Relaxed structures: Y3Ni13B2

Hydrostatic pressure was applied to Y3Ni13B2. The atoms and the lattice relaxed at each pressure.

Y3Ni13B2 (P6/mmm), at 1.5 GPa, spin-polarized, relaxed in PBEsol (VASP):
{"group": "P6/mmm", "cell": {"a": 4.86, "c": 10.758}, "sites": [["B", "2c", "1/3", "2/3", 0], ["Ni", "3g", 0, 0.5, 0.5], ["Ni", "4h", "1/3", "2/3", 0.3195], ["Ni", "6i", 0, 0.5, 0.1349], ["Y", "1a", 0, 0, 0], ["Y", "2e", 0, 0, 0.3281]]}

Y3Ni13B2 (P6/mmm), at 3 GPa, spin-polarized, relaxed in PBEsol (VASP):
{"group": "P6/mmm", "cell": {"a": 4.845, "c": 10.733}, "sites": [["B", "2c", "1/3", "2/3", 0], ["Ni", "3g", 0, 0.5, 0.5], ["Ni", "4h", "1/3", "2/3", 0.3196], ["Ni", "6i", 0, 0.5, 0.1352], ["Y", "1a", 0, 0, 0], ["Y", "2e", 0, 0, 0.328]]}

Y3Ni13B2 (P6/mmm), at 4.5 GPa, spin-polarized, relaxed in PBEsol (VASP):
{"group": "P6/mmm", "cell": {"a": 4.832, "c": 10.71}, "sites": [["B", "2c", "1/3", "2/3", 0], ["Ni", "3g", 0, 0.5, 0.5], ["Ni", "4h", "1/3", "2/3", 0.3196], ["Ni", "6i", 0, 0.5, 0.1354], ["Y", "1a", 0, 0, 0], ["Y", "2e", 0, 0, 0.328]]}
